Relaxed structures: GeSc2SeTe3

Films of GeSc2SeTe3 with (010) faces were cut to different thicknesses. Each has the bulk's composition, and bare surfaces. Indices refer to the conventional cell of the ordered crystal (Imm2). The in-plane lattice was held at the bulk's, and all atoms relaxed.

The (010) surface of GeSc2SeTe3 (Imm2), 5.9 Å film, relaxed in PBE (GPAW):
14
Lattice="5.7985 0 0 0 11.4657 0 0 0 15.946" pbc="T T F"
Te 0 5.91 6.1
Te 2.899 2.706 6.327
Se 2.899 8.83 6.396
Ge 2.899 5.509 6.493
Te 0 0.057 6.693
Sc 0 8.675 6.871
Sc 2.899 11.31 7.037
Sc 0 5.577 8.908
Sc 2.899 2.942 9.075
Te 2.899 5.79 9.253
Se 0 3.097 9.55
Ge 0 11.241 9.453
Te 0 8.439 9.619
Te 2.899 0.177 9.846

The (010) surface of GeSc2SeTe3 (Imm2), 8.8 Å film, relaxed in PBE (GPAW):
21
Lattice="5.7985 0 0 0 11.4657 0 0 0 18.892" pbc="T T F"
Se 2.899 8.647 6.252
Te 0 11.38 6.297
Te 0 5.736 6.434
Te 2.899 2.711 6.589
Sc 2.899 11.454 6.646
Ge 2.899 6.084 6.65
Sc 0 8.563 6.708
Ge 0 0.31 9.446
Sc 2.899 2.769 9.446
Se 0 2.921 9.446
Sc 0 5.531 9.446
Te 2.899 5.727 9.446
Te 0 8.527 9.446
Te 2.899 11.25 9.446
Ge 2.899 6.084 12.242
Sc 0 8.563 12.184
Sc 2.899 11.454 12.246
Te 2.899 2.711 12.303
Te 0 5.736 12.458
Se 2.899 8.647 12.64
Te 0 11.38 12.595
